Relaxed structures: Ir2PtCu2Al3

In Ir2PtCu2Al3, every Ir atom was replaced by Ru, Rh or Ag. Each began in the structure of Ir2PtCu2Al3, and the atoms and the lattice relaxed within its symmetry.

Ir2PtCu2Al3 (Cmm2), relaxed in LDA (VASP):
{"group": "Cmm2", "cell": {"a": 5.474, "b": 7.092, "c": 5.457}, "sites": [["Al", "2a", 0, 0, 0.2094], ["Al", "4c", 0.25, 0.25, 0.5134], ["Cu", "4c", 0.25, 0.25, 0.0077], ["Ir", "2a", 0, 0, 0.7214], ["Ir", "2b", 0, 0.5, 0.2612], ["Pt", "2b", 0, 0.5, 0.766]]}

Ir2PtCu2Al3 (Cmm2), relaxed in vdW-DF3-opt2 (Quantum ESPRESSO):
{"group": "Cmm2", "cell": {"a": 5.506, "b": 7.217, "c": 5.499}, "sites": [["Al", "2a", 0, 0, 0.2082], ["Al", "4c", 0.25, 0.25, 0.5132], ["Cu", "4c", 0.25, 0.25, 0.0089], ["Ir", "2a", 0, 0, 0.7163], ["Ir", "2b", 0, 0.5, 0.2642], ["Pt", "2b", 0, 0.5, 0.7671]]}

Ir2PtCu2Al3 (Cmm2), relaxed in r2SCAN (our DFT code):
{"group": "Cmm2", "cell": {"a": 5.543, "b": 7.079, "c": 5.523}, "sites": [["Al", "2a", 0, 0, 0.2144], ["Al", "4c", 0.25, 0.25, 0.5128], ["Cu", "4c", 0.25, 0.25, 0.0076], ["Ir", "2a", 0, 0, 0.7221], ["Ir", "2b", 0, 0.5, 0.2597], ["Pt", "2b", 0, 0.5, 0.7629]]}

Ir2PtCu2Al3 (Cmm2), relaxed in HSE12s (our DFT code):
{"group": "Cmm2", "cell": {"a": 5.498, "b": 7.156, "c": 5.504}, "sites": [["Al", "2a", 0, 0, 0.2125], ["Al", "4c", 0.25, 0.25, 0.5159], ["Cu", "4c", 0.25, 0.25, 0.0067], ["Ir", "2a", 0, 0, 0.7137], ["Ir", "2b", 0, 0.5, 0.2653], ["Pt", "2b", 0, 0.5, 0.7631]]}

Ir2PtCu2Al3 (Cmm2), relaxed in HSE06 (our DFT code):
{"group": "Cmm2", "cell": {"a": 5.5, "b": 7.187, "c": 5.501}, "sites": [["Al", "2a", 0, 0, 0.2113], ["Al", "4c", 0.25, 0.25, 0.5155], ["Cu", "4c", 0.25, 0.25, 0.0072], ["Ir", "2a", 0, 0, 0.7138], ["Ir", "2b", 0, 0.5, 0.265], ["Pt", "2b", 0, 0.5, 0.7646]]}

Ru2PtCu2Al3 (Cmm2), unstable to distortion according to a learned potential, relaxed in r2SCAN (our DFT code):
{"group": "Cmm2", "cell": {"a": 5.339, "b": 7.454, "c": 5.427}, "sites": [["Al", "2a", 0, 0, 0.2053], ["Al", "4c", 0.25, 0.25, 0.5105], ["Cu", "4c", 0.25, 0.25, 0.0082], ["Pt", "2b", 0, 0.5, 0.786], ["Ru", "2a", 0, 0, 0.6959], ["Ru", "2b", 0, 0.5, 0.2754]]}

Ru2PtCu2Al3 (Cmm2), unstable to distortion according to a learned potential, relaxed in HSE06 (our DFT code):
{"group": "Cmm2", "cell": {"a": 5.241, "b": 7.636, "c": 5.407}, "sites": [["Al", "2a", 0, 0, 0.1928], ["Al", "4c", 0.25, 0.25, 0.5105], ["Cu", "4c", 0.25, 0.25, 0.0094], ["Pt", "2b", 0, 0.5, 0.7985], ["Ru", "2a", 0, 0, 0.6801], ["Ru", "2b", 0, 0.5, 0.2889]]}

Rh2PtCu2Al3 (Cmm2), relaxed in LDA (VASP):
{"group": "Cmm2", "cell": {"a": 5.449, "b": 7.079, "c": 5.422}, "sites": [["Al", "2a", 0, 0, 0.2063], ["Al", "4c", 0.25, 0.25, 0.5146], ["Cu", "4c", 0.25, 0.25, 0.0082], ["Pt", "2b", 0, 0.5, 0.7664], ["Rh", "2a", 0, 0, 0.718], ["Rh", "2b", 0, 0.5, 0.2635]]}

Rh2PtCu2Al3 (Cmm2), relaxed in vdW-DF3-opt2 (Quantum ESPRESSO):
{"group": "Cmm2", "cell": {"a": 5.501, "b": 7.188, "c": 5.479}, "sites": [["Al", "2a", 0, 0, 0.2062], ["Al", "4c", 0.25, 0.25, 0.5147], ["Cu", "4c", 0.25, 0.25, 0.009], ["Pt", "2b", 0, 0.5, 0.7665], ["Rh", "2a", 0, 0, 0.7139], ["Rh", "2b", 0, 0.5, 0.2657]]}

Rh2PtCu2Al3 (Cmm2), relaxed in r2SCAN (our DFT code):
{"group": "Cmm2", "cell": {"a": 5.539, "b": 7.048, "c": 5.508}, "sites": [["Al", "2a", 0, 0, 0.2118], ["Al", "4c", 0.25, 0.25, 0.5139], ["Cu", "4c", 0.25, 0.25, 0.0079], ["Pt", "2b", 0, 0.5, 0.7628], ["Rh", "2a", 0, 0, 0.7196], ["Rh", "2b", 0, 0.5, 0.262]]}

Rh2PtCu2Al3 (Cmm2), relaxed in HSE12s (our DFT code):
{"group": "Cmm2", "cell": {"a": 5.508, "b": 7.092, "c": 5.502}, "sites": [["Al", "2a", 0, 0, 0.2112], ["Al", "4c", 0.25, 0.25, 0.5177], ["Cu", "4c", 0.25, 0.25, 0.0071], ["Pt", "2b", 0, 0.5, 0.7607], ["Rh", "2a", 0, 0, 0.7123], ["Rh", "2b", 0, 0.5, 0.2661]]}

Rh2PtCu2Al3 (Cmm2), relaxed in HSE06 (our DFT code):
{"group": "Cmm2", "cell": {"a": 5.505, "b": 7.132, "c": 5.496}, "sites": [["Al", "2a", 0, 0, 0.2096], ["Al", "4c", 0.25, 0.25, 0.5172], ["Cu", "4c", 0.25, 0.25, 0.0076], ["Pt", "2b", 0, 0.5, 0.7628], ["Rh", "2a", 0, 0, 0.712], ["Rh", "2b", 0, 0.5, 0.2661]]}

Ag2PtCu2Al3 (Cmm2), held on the lattice of Ir2PtCu2Al3, relaxed in PBEsol (our DFT code):
{"group": "Cmm2", "cell": {"a": 5.487, "b": 7.168, "c": 5.474}, "sites": [["Ag", "2a", 0, 0, 0.7497], ["Ag", "2b", 0, 0.5, 0.2414], ["Al", "2a", 0, 0, 0.2205], ["Al", "4c", 0.25, 0.25, 0.5133], ["Cu", "4c", 0.25, 0.25, 0.0113], ["Pt", "2b", 0, 0.5, 0.7393]]}

Ag2PtCu2Al3 (Cmm2), held on the lattice of Ir2PtCu2Al3, relaxed in r2SCAN (our DFT code):
{"group": "Cmm2", "cell": {"a": 5.544, "b": 7.078, "c": 5.524}, "sites": [["Ag", "2a", 0, 0, 0.7523], ["Ag", "2b", 0, 0.5, 0.2404], ["Al", "2a", 0, 0, 0.2223], ["Al", "4c", 0.25, 0.25, 0.5125], ["Cu", "4c", 0.25, 0.25, 0.0113], ["Pt", "2b", 0, 0.5, 0.7373]]}

Ag2PtCu2Al3 (Cmm2), held on the lattice of Ir2PtCu2Al3, relaxed in HSE06 (our DFT code):
{"group": "Cmm2", "cell": {"a": 5.5, "b": 7.186, "c": 5.502}, "sites": [["Ag", "2a", 0, 0, 0.7523], ["Ag", "2b", 0, 0.5, 0.2402], ["Al", "2a", 0, 0, 0.2244], ["Al", "4c", 0.25, 0.25, 0.5138], ["Cu", "4c", 0.25, 0.25, 0.0102], ["Pt", "2b", 0, 0.5, 0.7351]]}
